Relaxed structures: K4HClBr2

Biaxial strain was applied to K4HClBr2 in the (001) plane. Positive strain is tensile. Indices refer to the conventional cell of the ordered crystal (P2/m). On the hexagonal axes of the simpler crystal in which H and Cl aren't told apart, (001) is of the type {0001}. The atoms and the rest of the lattice relaxed, so that the only stress is the imposed one.

K4HClBr2 (P2/m), relaxed in PBEsol+D3 (GPAW):
{"group": "P2/m", "cell": {"a": 7.632, "b": 4.414, "c": 7.664, "beta": 109.31}, "sites": [["Br", "1f", 0, 0.5, 0.5], ["Br", "1g", 0.5, 0, 0.5], ["Cl", "1e", 0.5, 0.5, 0], ["H", "1a", 0, 0, 0], ["K", "2m", 0.2458, 0, 0.7704], ["K", "2n", 0.2336, 0.5, 0.2258]]}

K4HClBr2 (P2/m), +0.75% biaxial strain in the (001) plane, relaxed in r2SCAN (our DFT code):
{"group": "P2/m", "cell": {"a": 7.748, "b": 4.518, "c": 7.824, "beta": 109.58}, "sites": [["Br", "1e", 0.5, 0.5, 0], ["Br", "1g", 0.5, 0, 0.5], ["Cl", "1f", 0, 0.5, 0.5], ["H", "1a", 0, 0, 0], ["K", "2m", 0.2311, 0, 0.7522], ["K", "2n", 0.2279, 0.5, 0.2359]]}

K4HClBr2 (P2/m), +0.75% biaxial strain in the (001) plane, relaxed in PBEsol (our DFT code):
{"group": "P2/m", "cell": {"a": 7.684, "b": 4.475, "c": 7.746, "beta": 109.54}, "sites": [["Br", "1e", 0.5, 0.5, 0], ["Br", "1g", 0.5, 0, 0.5], ["Cl", "1f", 0, 0.5, 0.5], ["H", "1a", 0, 0, 0], ["K", "2m", 0.2311, 0, 0.7524], ["K", "2n", 0.228, 0.5, 0.2359]]}

K4HClBr2 (P2/m), +0.75% biaxial strain in the (001) plane, relaxed in PBEsol+D3 (GPAW):
{"group": "P2/m", "cell": {"a": 7.619, "b": 4.447, "c": 7.689, "beta": 109.57}, "sites": [["Br", "1e", 0.5, 0.5, 0], ["Br", "1g", 0.5, 0, 0.5], ["Cl", "1f", 0, 0.5, 0.5], ["H", "1a", 0, 0, 0], ["K", "2m", 0.2293, 0, 0.7539], ["K", "2n", 0.226, 0.5, 0.234]]}

K4HClBr2 (P2/m), +1.5% biaxial strain in the (001) plane, relaxed in r2SCAN (our DFT code):
{"group": "P2/m", "cell": {"a": 7.704, "b": 4.552, "c": 7.882, "beta": 109.85}, "sites": [["Br", "1e", 0.5, 0.5, 0], ["Br", "1g", 0.5, 0, 0.5], ["Cl", "1f", 0, 0.5, 0.5], ["H", "1a", 0, 0, 0], ["K", "2m", 0.231, 0, 0.7519], ["K", "2n", 0.2282, 0.5, 0.2363]]}

K4HClBr2 (P2/m), +1.5% biaxial strain in the (001) plane, relaxed in PBEsol (our DFT code):
{"group": "P2/m", "cell": {"a": 7.641, "b": 4.508, "c": 7.803, "beta": 109.81}, "sites": [["Br", "1e", 0.5, 0.5, 0], ["Br", "1g", 0.5, 0, 0.5], ["Cl", "1f", 0, 0.5, 0.5], ["H", "1a", 0, 0, 0], ["K", "2m", 0.2309, 0, 0.7522], ["K", "2n", 0.2284, 0.5, 0.2363]]}

K4HClBr2 (P2/m), +1.5% biaxial strain in the (001) plane, relaxed in PBEsol+D3 (GPAW):
{"group": "P2/m", "cell": {"a": 7.572, "b": 4.48, "c": 7.746, "beta": 109.84}, "sites": [["Br", "1e", 0.5, 0.5, 0], ["Br", "1g", 0.5, 0, 0.5], ["Cl", "1f", 0, 0.5, 0.5], ["H", "1a", 0, 0, 0], ["K", "2m", 0.229, 0, 0.7536], ["K", "2n", 0.2263, 0.5, 0.2344]]}

K4HClBr2 (P2/m), +2.25% biaxial strain in the (001) plane, relaxed in r2SCAN (our DFT code):
{"group": "P2/m", "cell": {"a": 7.66, "b": 4.585, "c": 7.941, "beta": 110.12}, "sites": [["Br", "1e", 0.5, 0.5, 0], ["Br", "1g", 0.5, 0, 0.5], ["Cl", "1f", 0, 0.5, 0.5], ["H", "1a", 0, 0, 0], ["K", "2m", 0.2308, 0, 0.7517], ["K", "2n", 0.2285, 0.5, 0.2366]]}

K4HClBr2 (P2/m), +2.25% biaxial strain in the (001) plane, relaxed in PBEsol (our DFT code):
{"group": "P2/m", "cell": {"a": 7.597, "b": 4.542, "c": 7.861, "beta": 110.08}, "sites": [["Br", "1e", 0.5, 0.5, 0], ["Br", "1g", 0.5, 0, 0.5], ["Cl", "1f", 0, 0.5, 0.5], ["H", "1a", 0, 0, 0], ["K", "2m", 0.2307, 0, 0.752], ["K", "2n", 0.2287, 0.5, 0.2367]]}

K4HClBr2 (P2/m), +2.25% biaxial strain in the (001) plane, relaxed in PBEsol+D3 (GPAW):
{"group": "P2/m", "cell": {"a": 7.524, "b": 4.513, "c": 7.803, "beta": 110.12}, "sites": [["Br", "1e", 0.5, 0.5, 0], ["Br", "1g", 0.5, 0, 0.5], ["Cl", "1f", 0, 0.5, 0.5], ["H", "1a", 0, 0, 0], ["K", "2m", 0.2286, 0, 0.7533], ["K", "2n", 0.2265, 0.5, 0.2348]]}

K4HClBr2 (P2/m), +2.25% biaxial strain in the (001) plane, other dimensions held, relaxed in r2SCAN (our DFT code):
{"group": "P2/m", "cell": {"a": 7.81, "b": 4.585, "c": 7.941, "beta": 109.73}, "sites": [["Br", "1e", 0.5, 0.5, 0], ["Br", "1g", 0.5, 0, 0.5], ["Cl", "1f", 0, 0.5, 0.5], ["H", "1a", 0, 0, 0], ["K", "2m", 0.2321, 0, 0.7514], ["K", "2n", 0.2296, 0.5, 0.2374]]}

K4HClBr2 (P2/m), +2.25% biaxial strain in the (001) plane, other dimensions held, relaxed in PBEsol (our DFT code):
{"group": "P2/m", "cell": {"a": 7.746, "b": 4.542, "c": 7.861, "beta": 109.69}, "sites": [["Br", "1e", 0.5, 0.5, 0], ["Br", "1g", 0.5, 0, 0.5], ["Cl", "1f", 0, 0.5, 0.5], ["H", "1a", 0, 0, 0], ["K", "2m", 0.232, 0, 0.7516], ["K", "2n", 0.2297, 0.5, 0.2374]]}

K4HClBr2 (P2/m), +2.25% biaxial strain in the (001) plane, other dimensions held, relaxed in PBEsol+D3 (GPAW):
{"group": "P2/m", "cell": {"a": 7.683, "b": 4.513, "c": 7.803, "beta": 109.7}, "sites": [["Br", "1e", 0.5, 0.5, 0], ["Br", "1g", 0.5, 0, 0.5], ["Cl", "1f", 0, 0.5, 0.5], ["H", "1a", 0, 0, 0], ["K", "2m", 0.2305, 0, 0.753], ["K", "2n", 0.2278, 0.5, 0.2357]]}
